Relaxed structures: Ga3PAs2

Films of Ga3PAs2 with (100) faces were cut to different thicknesses. Each has the bulk's composition, and bare surfaces. Indices refer to the conventional cell of the ordered crystal (Imm2). On the cubic axes of the simpler crystal in which P and As aren't told apart, (100) is of the type {110}. The in-plane lattice was held at the bulk's, and all atoms relaxed.

The (100) surface of Ga3PAs2 (Imm2), 4.0 Å film, relaxed in PBEsol (Quantum ESPRESSO):
12
Lattice="11.8412 0 0 0 5.5765 0 0 0 14.9761" pbc="T T F"
As 3.925 1.606 6.194
As 7.916 1.606 6.194
P 0 1.607 6.389
Ga 1.945 2.564 7.238
Ga 5.921 2.601 7.166
Ga 9.896 2.564 7.238
Ga 3.975 5.352 7.738
Ga 7.866 5.352 7.738
Ga 0 5.389 7.81
P 5.921 4.395 8.587
As 1.995 4.394 8.782
As 9.846 4.394 8.782

The (100) surface of Ga3PAs2 (Imm2), 5.9 Å film, relaxed in PBEsol (Quantum ESPRESSO):
18
Lattice="11.8412 0 0 0 5.5765 0 0 0 16.9523" pbc="T T F"
As 3.958 1.362 6.236
As 7.883 1.362 6.236
P 0 1.378 6.329
Ga 1.935 2.551 6.86
Ga 5.921 2.64 6.882
Ga 9.906 2.551 6.86
Ga 4.004 0.237 8.476
Ga 7.838 0.237 8.476
Ga 0 0.311 8.476
As 1.974 4.392 8.476
P 5.921 4.385 8.476
As 9.867 4.392 8.476
Ga 1.935 2.551 10.092
Ga 5.921 2.64 10.071
Ga 9.906 2.551 10.092
P 0 1.378 10.623
As 3.958 1.362 10.717
As 7.883 1.362 10.717

The (100) surface of Ga3PAs2 (Imm2), 7.9 Å film, relaxed in PBEsol (Quantum ESPRESSO):
24
Lattice="11.8412 0 0 0 5.5765 0 0 0 18.9284" pbc="T T F"
As 3.955 1.369 6.206
As 7.887 1.369 6.206
P 0 1.368 6.327
Ga 1.933 2.496 6.955
Ga 9.908 2.496 6.955
Ga 5.921 2.571 6.985
Ga 3.997 0.122 8.339
Ga 7.845 0.122 8.339
Ga 0 0.213 8.387
As 1.967 4.322 8.534
P 5.921 4.323 8.526
As 9.874 4.322 8.534
P 0 1.534 10.402
As 3.953 1.534 10.394
As 7.888 1.534 10.394
Ga 5.921 3.002 10.542
Ga 1.924 2.91 10.59
Ga 9.917 2.91 10.59
Ga 0 5.359 11.944
Ga 3.988 5.285 11.973
Ga 7.854 5.285 11.973
P 5.921 4.157 12.602
As 1.966 4.157 12.722
As 9.875 4.157 12.722
